Monoclinic CaSnBr4 from first principles

The starting structure is a calculated one, made by putting other elements into a structure from the Materials Project or the Crystallography Open Database and relaxing it with the learned potential PET-OMat.

rev-vdW-DF2: plane-wave DFT (VASP), gave the structure
HSE06: hybrid DFT (VASP), at the rev-vdW-DF2 geometry
r2SCAN+rVV10: meta-GGA DFT (VASP), relaxed for itself

Computing times, on virtual CPUs of a shared Intel Xeon server
Method | k-points | One run
rev-vdW-DF2 (VASP) | 6×4×6 | not given
r2SCAN+rVV10 (VASP) | 6×4×6 | not given
TASK (GPAW) | 6×4×6 | 6 min on 2 CPUs
DD-RSH-CAM (VASP) | 3×2×3 | not given
HSE06 (VASP) | 4×2×4 | not given
One run is the wall time to compute the 6-atom cell from scratch, at fixed geometry with those k-points, plus any analysis of its bands, orbitals and charges, which differs between methods. One run of DD-RSH-CAM (VASP) leaves out the run for its permittivity. Semilocal runs correct the energies, forces and stresses of HSE06 (VASP) for a coarse k-mesh, and a single run's time leaves them out.

The formation energy's elemental references include the Br2 molecule. The HSE06 k-mesh is coarse, which can put its gap about 0.05 eV off.

{"space_group": "C2/m (No. 12)", "abc_angstrom": [14.496, 4.262, 7.481], "angles": [90, 120.57, 90], "sites": [["Ca", "2a", 0, 0, 0], ["Br", "4i", 0.1306, 0, 0.8081], ["Br", "4i", 0.6273, 0, 0.2844], ["Sn", "2d", 0, 0.5, 0.5]]}

Ca has 6 Br at 2.90 to 2.91 Å; Sn has 6 Br at 3.00 to 3.01 Å.

At 0 K, rev-vdW-DF2 finds no imaginary vibration at the zone centre.

Property | rev-vdW-DF2 | HSE06 | r2SCAN+rVV10
Band gap (eV) | 2.46 | 3.29 | 2.77
Formation energy (eV/atom) | −1.672 | n/a | −1.747
Volume per atom (Å³) | 33.16 | n/a | 33.11
Bulk modulus (GPa) | 16 | n/a | 16
Harmonic-mean electron mass (m_e) | 0.560 | 0.550 | 0.569
Harmonic-mean hole mass (m_e) | 0.71 | 0.72 | 0.75

In rev-vdW-DF2 the gap is indirect; the valence edge is mainly Br p and Sn s; the conduction edge is mainly Sn p. LDA in the program GPAW disagrees on the volume per atom, giving 30.67 Å³.